Relaxed structures: CdSnMgO3

Hydrostatic pressure was applied to CdSnMgO3. The atoms and the lattice relaxed at each pressure.

CdSnMgO3 (Pmm2), unstable to distortion according to a learned potential, relaxed in TPSS (VASP):
{"group": "Pmm2", "cell": {"a": 3.615, "b": 11.832, "c": 5.015}, "sites": [["Cd", "2h", 0.5, 0.3073, 0.7215], ["Mg", "1b", 0, 0.5, 0.8834], ["Mg", "1c", 0.5, 0, 0.1213], ["O", "1a", 0, 0, 0.266], ["O", "1d", 0.5, 0.5, 0.7104], ["O", "2g", 0, 0.3399, 0.9884], ["O", "2h", 0.5, 0.1617, 0.0437], ["Sn", "2g", 0, 0.2059, 0.2559]]}

CdSnMgO3 (Pmm2), unstable to distortion according to a learned potential, relaxed in LDA (CP2K):
{"group": "Pmm2", "cell": {"a": 3.546, "b": 11.799, "c": 4.775}, "sites": [["Cd", "2h", 0.5, 0.3099, 0.7131], ["Mg", "1b", 0, 0.5, 0.9126], ["Mg", "1c", 0.5, 0, 0.0884], ["O", "1a", 0, 0, 0.2551], ["O", "1d", 0.5, 0.5, 0.7199], ["O", "2g", 0, 0.3387, 0.9979], ["O", "2h", 0.5, 0.1631, 0.0401], ["Sn", "2g", 0, 0.2039, 0.2609]]}

CdSnMgO3 (Pmm2), at 12 GPa, relaxed in r2SCAN (VASP):
{"group": "Pmm2", "cell": {"a": 3.138, "b": 14.666, "c": 3.176}, "sites": [["Cd", "2h", 0.5, 0.3469, 0.5714], ["Mg", "1b", 0, 0.5, 0.0688], ["Mg", "1c", 0.5, 0, 0.909], ["O", "1a", 0, 0, 0.449], ["O", "1d", 0.5, 0.5, 0.5669], ["O", "2g", 0, 0.3589, 0.0676], ["O", "2h", 0.5, 0.1291, 0.9693], ["Sn", "2g", 0, 0.1667, 0.3949]]}

CdSnMgO3 (Pmm2), at 12 GPa, relaxed in TPSS (VASP):
{"group": "Pmm2", "cell": {"a": 3.155, "b": 14.592, "c": 3.183}, "sites": [["Cd", "2h", 0.5, 0.3453, 0.5822], ["Mg", "1b", 0, 0.5, 0.079], ["Mg", "1c", 0.5, 0, 0.9076], ["O", "1a", 0, 0, 0.4315], ["O", "1d", 0.5, 0.5, 0.5778], ["O", "2g", 0, 0.3578, 0.0774], ["O", "2h", 0.5, 0.1311, 0.9457], ["Sn", "2g", 0, 0.1677, 0.3967]]}

CdSnMgO3 (Pmm2), at 12 GPa, relaxed in LDA (CP2K):
{"group": "Pmm2", "cell": {"a": 3.118, "b": 14.446, "c": 3.154}, "sites": [["Cd", "2h", 0.5, 0.3454, 0.5764], ["Mg", "1b", 0, 0.5, 0.0744], ["Mg", "1c", 0.5, 0, 0.914], ["O", "1a", 0, 0, 0.4403], ["O", "1d", 0.5, 0.5, 0.5735], ["O", "2g", 0, 0.3577, 0.0713], ["O", "2h", 0.5, 0.1318, 0.9616], ["Sn", "2g", 0, 0.1681, 0.3897]]}
